Relaxed structures: VW3CN3

Films of VW3CN3 with (11-20) faces were cut to different thicknesses. Each has the bulk's composition, and bare surfaces. The in-plane lattice was held at the bulk's, and all atoms relaxed.

VW3CN3 (P3m1), relaxed in r2SCAN:
{"group": "P3m1", "cell": {"a": 2.851, "c": 11.232}, "sites": [["C", "1a", 0, 0, 0.2449], ["N", "1a", 0, 0, 0.0035], ["N", "1a", 0, 0, 0.4977], ["N", "1a", 0, 0, 0.754], ["V", "1b", "1/3", "2/3", 0.1259], ["W", "1b", "1/3", "2/3", 0.3677], ["W", "1b", "1/3", "2/3", 0.625], ["W", "1b", "1/3", "2/3", 0.8812]]}

The (11-20) surface of VW3CN3 (P3m1), 4.3 Å film, relaxed in r2SCAN:
24
Lattice="11.2323 0 0 0 4.9381 0 0 0 15.8385" pbc="T T F"
W 7.037 2.536 6.588
W 1.405 2.581 6.632
W 4.199 2.562 6.629
N 5.624 4.021 6.594
C 8.422 4.015 6.612
N 11.215 4.028 6.612
N 2.783 4.091 6.576
V 9.842 2.639 6.693
W 1.353 0.007 7.919
W 7.111 0.018 7.919
N 0.003 1.606 7.919
N 2.804 1.591 7.919
N 5.585 1.576 7.919
C 8.457 1.636 7.919
V 9.82 4.838 7.919
W 4.213 4.914 7.919
V 9.842 2.639 9.145
W 1.405 2.581 9.207
W 4.199 2.562 9.21
N 5.624 4.021 9.244
C 8.422 4.015 9.226
N 11.215 4.028 9.226
W 7.037 2.536 9.25
N 2.783 4.091 9.263

The (11-20) surface of VW3CN3 (P3m1), 4.3 Å film, relaxed in PBEsol:
24
Lattice="11.1752 0 0 0 4.9163 0 0 0 15.8385" pbc="T T F"
W 7.003 2.529 6.595
W 1.389 2.569 6.636
W 4.18 2.561 6.632
N 5.597 4.02 6.596
C 8.395 3.99 6.628
N 11.151 4.002 6.624
N 2.767 4.075 6.579
V 9.794 2.599 6.692
W 1.345 0.008 7.919
W 7.064 0.016 7.919
N 2.79 1.589 7.919
N 5.562 1.582 7.919
C 8.417 1.628 7.919
N 11.167 1.599 7.919
V 9.778 4.817 7.919
W 4.192 4.901 7.919
V 9.794 2.599 9.146
W 7.003 2.529 9.243
W 1.389 2.569 9.202
W 4.18 2.561 9.206
N 5.597 4.02 9.243
C 8.395 3.99 9.211
N 11.151 4.002 9.214
N 2.767 4.075 9.259

The (11-20) surface of VW3CN3 (P3m1), 5.7 Å film, relaxed in r2SCAN:
32
Lattice="11.2323 0 0 0 4.9381 0 0 0 17.2577" pbc="T T F"
W 4.204 2.549 6.635
W 1.386 2.564 6.646
W 7.054 2.563 6.601
N 2.783 4.046 6.551
N 5.605 4.015 6.563
C 8.467 4.003 6.621
N 11.208 3.996 6.637
V 9.846 2.63 6.686
W 1.353 0.012 7.844
W 4.208 4.936 7.837
W 7.083 0.01 7.863
V 9.819 0.002 7.9
N 0.001 1.637 7.91
N 2.801 1.63 7.936
N 5.584 1.619 7.927
C 8.458 1.647 7.894
N 0.001 4.106 9.348
N 2.801 4.099 9.321
N 5.584 4.088 9.331
W 1.353 2.481 9.414
W 4.208 2.467 9.421
W 7.083 2.479 9.394
V 9.819 2.471 9.357
C 8.458 4.116 9.363
W 1.386 0.095 10.612
W 4.204 0.08 10.623
V 9.846 0.161 10.572
C 8.467 1.534 10.636
N 11.208 1.527 10.62
W 7.054 0.094 10.657
N 5.605 1.546 10.695
N 2.783 1.577 10.706

The (11-20) surface of VW3CN3 (P3m1), 5.7 Å film, relaxed in PBEsol:
32
Lattice="11.1752 0 0 0 4.9163 0 0 0 17.2577" pbc="T T F"
W 4.183 2.547 6.647
W 7.028 2.55 6.609
N 2.767 4.034 6.559
N 5.583 4.004 6.569
C 8.434 3.986 6.637
N 11.141 3.977 6.65
W 1.368 2.554 6.657
V 9.796 2.593 6.695
W 4.186 0.002 7.843
W 1.344 0.011 7.851
W 7.042 0.01 7.868
N 2.783 1.624 7.938
N 5.566 1.618 7.928
C 8.419 1.642 7.913
N 11.161 1.629 7.921
V 9.777 4.912 7.899
N 2.783 4.082 9.32
N 5.566 4.077 9.33
C 8.419 4.1 9.344
N 11.161 4.087 9.337
W 1.344 2.469 9.406
W 4.186 2.46 9.415
W 7.042 2.468 9.389
V 9.777 2.453 9.358
W 1.368 0.096 10.601
W 4.183 0.089 10.61
W 7.028 0.092 10.649
V 9.796 0.135 10.563
C 8.434 1.528 10.621
N 11.141 1.519 10.608
N 5.583 1.545 10.689
N 2.767 1.576 10.699

The (11-20) surface of VW3CN3 (P3m1), 7.1 Å film, relaxed in r2SCAN:
40
Lattice="11.2323 0 0 0 4.9381 0 0 0 18.6769" pbc="T T F"
W 4.202 2.549 6.596
W 1.371 2.572 6.611
W 7.065 2.564 6.563
N 5.603 4.011 6.577
C 8.462 4.015 6.608
N 11.218 4.015 6.641
N 2.787 4.052 6.563
V 9.845 2.633 6.671
W 1.352 0.012 7.865
W 7.094 0.02 7.861
N 0.012 1.635 7.924
N 2.799 1.62 7.919
N 5.577 1.614 7.914
C 8.454 1.651 7.893
W 4.207 4.93 7.853
V 9.812 4.929 7.902
W 1.356 2.445 9.338
W 4.212 2.43 9.338
W 7.078 2.459 9.338
V 9.822 2.485 9.338
N 0.008 4.121 9.338
N 2.796 4.109 9.338
N 5.584 4.101 9.338
C 8.453 4.137 9.338
W 1.352 0.012 10.812
W 7.094 0.02 10.816
N 0.012 1.635 10.753
N 2.799 1.62 10.758
N 5.577 1.614 10.763
C 8.454 1.651 10.784
W 4.207 4.93 10.824
V 9.812 4.929 10.775
V 9.845 2.633 12.006
N 11.218 4.015 12.036
W 4.202 2.549 12.081
W 1.371 2.572 12.066
W 7.065 2.564 12.113
N 5.603 4.011 12.1
C 8.462 4.015 12.069
N 2.787 4.052 12.114

The (11-20) surface of VW3CN3 (P3m1), 7.1 Å film, relaxed in PBEsol:
40
Lattice="11.1752 0 0 0 4.9163 0 0 0 18.6769" pbc="T T F"
W 4.182 2.545 6.61
W 7.039 2.549 6.576
W 1.356 2.561 6.625
N 2.769 4.037 6.573
N 5.585 4 6.585
C 8.43 3.996 6.63
V 9.794 2.599 6.687
N 11.145 3.996 6.658
W 1.342 0.01 7.873
W 7.052 0.017 7.87
N 2.782 1.613 7.922
N 5.559 1.612 7.916
C 8.416 1.644 7.913
N 11.171 1.627 7.934
W 4.186 4.911 7.857
V 9.773 4.904 7.909
W 1.347 2.437 9.338
W 4.19 2.424 9.338
W 7.039 2.451 9.338
V 9.778 2.472 9.338
N 2.778 4.095 9.338
N 5.563 4.092 9.338
C 8.416 4.115 9.338
N 11.165 4.106 9.338
N 11.171 1.627 10.743
W 1.342 0.01 10.804
W 7.052 0.017 10.807
N 2.782 1.613 10.755
N 5.559 1.612 10.761
C 8.416 1.644 10.764
W 4.186 4.911 10.82
V 9.773 4.904 10.768
V 9.794 2.599 11.99
C 8.43 3.996 12.046
N 11.145 3.996 12.018
W 4.182 2.545 12.067
W 7.039 2.549 12.101
W 1.356 2.561 12.052
N 2.769 4.037 12.104
N 5.585 4 12.092
